Crystal record: LaCoP (I41md)

LaCoP was built from LaRhP (I41md) by replacing Rh by Co.

The DFT code relaxed the cell in r2SCAN, with the DFT code's soft PAW datasets, plane waves to 500 eV, Gaussian smearing of 0.1 eV. A copy was also relaxed with the hybrid HSE06, PBEsol and the machine-learned potential PET-OMat-S.

Computing times, on virtual CPUs of a shared AMD EPYC server
Method | k-points | One run
r2SCAN | 9×9×9 | 69 s on 1 CPU
PBEsol | 9×9×9 | 48 s on 1 CPU
r2SCAN+rVV10 | 9×9×9 | 38 s on 1 CPU
HSE06 | 7×7×7 | 71 s on 4 CPUs
PET-OMat-S | n/a | under 1 s on 1 CPU
PBEsol+DMFT (w2dynamics) | 8×8×8 | not given
One run is the wall time to compute the 6-atom cell from scratch, at fixed geometry with those k-points, plus any analysis of its bands, orbitals and charges, which differs between methods. DMFT's k-points and times are for primitive cells, which can have fewer atoms, and one run covers its bands and all the iterations of its loop.

The properties listed below are for a state with no moment on Co. The formation energy's elemental references include orthorhombic P. HSE06 tends to make a metal's bands too wide and its moments too large, so a GGA is often nearer to measurement. The density of states is a broadened average over interpolated bands, and can be 20% or more from the value at the Fermi level itself. A review of the runs doubts the volume per atom, density of states, formation energy and bulk modulus from r2SCAN, r2SCAN+rVV10 and HSE06, as a missing or small moment may come from starting with too little spin, or none.

The crystal is tetragonal (I41md). Its primitive cell in fractional coordinates:
a, b, c = 4.075, 4.075, 7.38 Å; α, β, γ = 106.03°, 73.97°, 90°
P 0.5802 0.4198 0.8397
P 0.3302 0.1698 0.3397
Co 0.4109 0.5891 0.1783
Co 0.1609 0.3391 0.6783
La 0.0017 0.9983 0.9966
La 0.7517 0.7483 0.4966

At 0 K, r2SCAN finds no imaginary vibration at the zone centre.

Formation energy (eV/atom): r2SCAN gives −0.994, HSE06 gives −0.862, PBEsol gives −1.046, PET-OMat-S gives −1.008
Volume per atom (Å³): r2SCAN gives 18.81, HSE06 gives 18.54, PBEsol gives 18.17, PET-OMat-S gives 18.94
Bulk modulus (GPa): HSE06 gives 119, PBEsol gives 124, PET-OMat-S gives 104
Density of states at E_F (states/eV per atom): r2SCAN gives 0.99, HSE06 gives 0.50, PBEsol gives 1.00
Shear modulus (GPa): PBEsol gives 49, PET-OMat-S gives 41
Debye temperature from elasticity (K): PBEsol gives 335, PET-OMat-S gives 310

It has no band gap in r2SCAN. It has none in HSE06 either. Dynamical mean-field theory (PBEsol+DMFT in w2dynamics; U = 7.3 eV and J = 0.88 eV on Co d; a static U of 2 eV on P p; no 4f states) describes the paramagnet at 600 K. Such results depend on U and J, and some true Mott insulators stay metals. The paramagnet is a Fermi liquid. It has a mass enhancement of 1.5 and no large unscreened d moment.